SrCa3Li2 (P4mm)

SrCa3Li2 was modelled from SrCa3Zn2 (P4mm) by replacing Zn by Li.

Our DFT code relaxed the cell in r2SCAN, with our DFT code's soft PAW datasets, plane waves to 500 eV, Gaussian smearing of 0.1 eV. A copy was also relaxed with the hybrid HSE06 (our DFT code).

Computing times, on virtual CPUs of a shared Intel Xeon server
Method | k-points | One run
r2SCAN (our DFT code) | 10×10×3 | 61 s on 1 CPU
r2SCAN+SOC (our DFT code) | 10×10×3 | 2.6 min on 2 CPUs
OFR2 (VASP) | 10×10×3 | not given
HSE06 (our DFT code) | 8×8×3 | 2.2 min on 4 CPUs
One run is the wall time to compute the 6-atom cell from scratch, at fixed geometry with those k-points, plus any analysis of its bands, orbitals and charges, which differs between methods.

The plasma energy is the unscreened one, from the bands' slopes on the Fermi surface, which was sampled on a fine grid of its own, and not on the k-mesh. It is not the plasmon's energy, which is shifted by transitions between bands. Among metals that have been measured, Drude fits to optical data mostly come within 10% of such values for simple and noble metals. They are up to about 40% lower for transition metals and their compounds, and lower still for strongly correlated ones. The mean over directions is a root mean square. The resistivity is only the part that phonons cause in a perfect, ordered crystal, by the Boltzmann equation with harmonic phonons and no thermal expansion. In tests, half of 74 compounds measured 1.1 to 2 times r2SCAN's value, or 1.2 to 2.1 times PBEsol's, in part from their defects. A quarter measured more, carbides often several times as much, and a few about a third less than was computed. The mean over directions is the inverse of the mean conductivity, and is near a polycrystal's value. HSE06 tends to make a metal's bands too wide and its moments too large, so a GGA is often nearer to measurement.

The crystal is tetragonal (P4mm). Its primitive cell in POSCAR format:
SrCa3Li2
1.0
4.0633 0 0
0 4.0633 0
0 0 13.8164
Ca Li Sr
3 2 1
Direct
0 0 0.2924
0.5 0.5 0.4864
0.5 0.5 0.7719
0 0 0.628
0.5 0.5 0.1556
0 0 0.9894

Formation energy (eV/atom): r2SCAN gives 0.011, HSE06 gives 0.013
Volume per atom (Å³): r2SCAN gives 38.02, HSE06 gives 38.49
Resistivity from phonons at 300 K (mean over directions), in μΩ cm: r2SCAN gives 11.6
Drude plasma energy (mean over directions), in eV: r2SCAN gives 4.11

It has no band gap in r2SCAN. It has none in HSE06 either.

At 0 K, r2SCAN finds no imaginary vibration in a supercell of 192 atoms.